Relaxed structures: Ga2TeSe

A uniaxial stress strained a sheet of Ga2TeSe along a shortest lattice vector. Positive strain is tensile. The atoms and the rest of the lattice relaxed, so that the only stress is the imposed one.

A sheet of Ga2TeSe, +1.5% uniaxial strain along a shortest lattice vector, relaxed in PBE (GPAW):
4
Lattice="4.0398 0 0 -2.0199 3.4353 0 0 0 17.8874" pbc="T T F"
Te 0 0.004 6.495
Ga 2.02 1.134 7.825
Ga 2.02 1.144 10.301
Se 0 0.007 11.396

A sheet of Ga2TeSe, +3% uniaxial strain along a shortest lattice vector, relaxed in PBE (GPAW):
4
Lattice="4.0995 0 0 -2.0497 3.4236 0 0 0 17.8874" pbc="T T F"
Te 0 0.008 6.506
Ga 2.05 1.119 7.824
Ga 2.05 1.14 10.302
Se 0 0.015 11.385

A sheet of Ga2TeSe, +4.5% uniaxial strain along a shortest lattice vector, relaxed in PBE (GPAW):
4
Lattice="4.1592 0 0 -2.0796 3.4116 0 0 0 17.8874" pbc="T T F"
Te 0 0.012 6.517
Ga 2.08 1.104 7.824
Ga 2.08 1.136 10.303
Se 0 0.023 11.374

A sheet of Ga2TeSe, +4.5% uniaxial strain along a shortest lattice vector, other dimensions held, relaxed in PBE (GPAW):
4
Lattice="4.1592 0 0 -2.0796 3.4468 0 0 0 17.8874" pbc="T T F"
Te 0 0.009 6.526
Ga 2.08 1.122 7.823
Ga 2.08 1.149 10.304
Se 0 0.018 11.365
